Relaxed structures: MgSnCl6

In MgSnCl6, every Mg atom was replaced by Ca, Mn, Zn or Cd. Each began in the structure of MgSnCl6, and the atoms and the lattice relaxed within its symmetry.

MgSnCl6 (P312), relaxed in PBEsol (VASP):
{"group": "P312", "cell": {"a": 6.106, "c": 5.66}, "sites": [["Cl", "6l", 0.3411, 0.0024, 0.2534], ["Mg", "1a", 0, 0, 0], ["Sn", "1d", "1/3", "2/3", 0.5]]}

MgSnCl6 (P312), relaxed in PBEsol+D3 (SIESTA):
{"group": "P312", "cell": {"a": 6.068, "c": 5.623}, "sites": [["Cl", "6l", 0.3494, 0.0128, 0.2514], ["Mg", "1a", 0, 0, 0], ["Sn", "1d", "1/3", "2/3", 0.5]]}

CaSnCl6 (P312), relaxed in WC (GPAW):
{"group": "P312", "cell": {"a": 6.336, "c": 5.962}, "sites": [["Ca", "1a", 0, 0, 0], ["Cl", "6l", 0.0077, 0.357, 0.2657], ["Sn", "1d", "1/3", "2/3", 0.5]]}

CaSnCl6 (P312), relaxed in r2SCAN (GPAW):
{"group": "P312", "cell": {"a": 6.372, "c": 6.004}, "sites": [["Ca", "1a", 0, 0, 0], ["Cl", "6l", 0.0104, 0.3584, 0.2667], ["Sn", "1d", "1/3", "2/3", 0.5]]}

MnSnCl6 (P312), spin-polarized, not the ground state, relaxed in WC (GPAW):
{"group": "P312", "cell": {"a": 6.099, "c": 5.666}, "sites": [["Cl", "6l", 0.3365, 0.0012, 0.2515], ["Mn", "1a", 0, 0, 0], ["Sn", "1d", "1/3", "2/3", 0.5]]}

MnSnCl6 (P312), spin-polarized, not the ground state, relaxed in r2SCAN (GPAW):
{"group": "P312", "cell": {"a": 6.159, "c": 5.728}, "sites": [["Cl", "6l", 0.0026, 0.3405, 0.2546], ["Mn", "1a", 0, 0, 0], ["Sn", "1d", "1/3", "2/3", 0.5]]}

ZnSnCl6 (P312), relaxed in WC (GPAW):
{"group": "P312", "cell": {"a": 6.036, "c": 5.589}, "sites": [["Cl", "6l", 0.3384, 0.0055, 0.2496], ["Sn", "1d", "1/3", "2/3", 0.5], ["Zn", "1a", 0, 0, 0]]}

ZnSnCl6 (P312), relaxed in r2SCAN (GPAW):
{"group": "P312", "cell": {"a": 6.08, "c": 5.635}, "sites": [["Cl", "6l", 0.3363, 0.0012, 0.2509], ["Sn", "1d", "1/3", "2/3", 0.5], ["Zn", "1a", 0, 0, 0]]}

CdSnCl6 (P312), relaxed in WC (GPAW):
{"group": "P312", "cell": {"a": 6.208, "c": 5.774}, "sites": [["Cd", "1a", 0, 0, 0], ["Cl", "6l", 0.3483, 0.0003, 0.2588], ["Sn", "1d", "1/3", "2/3", 0.5]]}

CdSnCl6 (P312), relaxed in r2SCAN (GPAW):
{"group": "P312", "cell": {"a": 6.25, "c": 5.824}, "sites": [["Cd", "1a", 0, 0, 0], ["Cl", "6l", 0.0036, 0.3498, 0.2601], ["Sn", "1d", "1/3", "2/3", 0.5]]}

CdSnCl6 (P312), relaxed in PBEsol+D3 (SIESTA):
{"group": "P312", "cell": {"a": 6.154, "c": 5.727}, "sites": [["Cd", "1a", 0, 0, 0], ["Cl", "6l", 0.3585, 0.0122, 0.2563], ["Sn", "1d", "1/3", "2/3", 0.5]]}

MnSnCl6 (P312), held on the lattice of MgSnCl6, spin-polarized, relaxed in PBEsol (VASP):
{"group": "P312", "cell": {"a": 6.106, "c": 5.66}, "sites": [["Cl", "6l", 0.3358, 0.0008, 0.2513], ["Mn", "1a", 0, 0, 0], ["Sn", "1d", "1/3", "2/3", 0.5]]}

MnSnCl6 (P312), held on the lattice of MgSnCl6, spin-polarized, relaxed in WC (GPAW):
{"group": "P312", "cell": {"a": 6.102, "c": 5.659}, "sites": [["Cl", "6l", 0.3364, 0.0012, 0.2514], ["Mn", "1a", 0, 0, 0], ["Sn", "1d", "1/3", "2/3", 0.5]]}

MnSnCl6 (P312), held on the lattice of MgSnCl6, spin-polarized, relaxed in r2SCAN (GPAW):
{"group": "P312", "cell": {"a": 6.137, "c": 5.696}, "sites": [["Cl", "6l", 0.001, 0.3402, 0.2542], ["Mn", "1a", 0, 0, 0], ["Sn", "1d", "1/3", "2/3", 0.5]]}
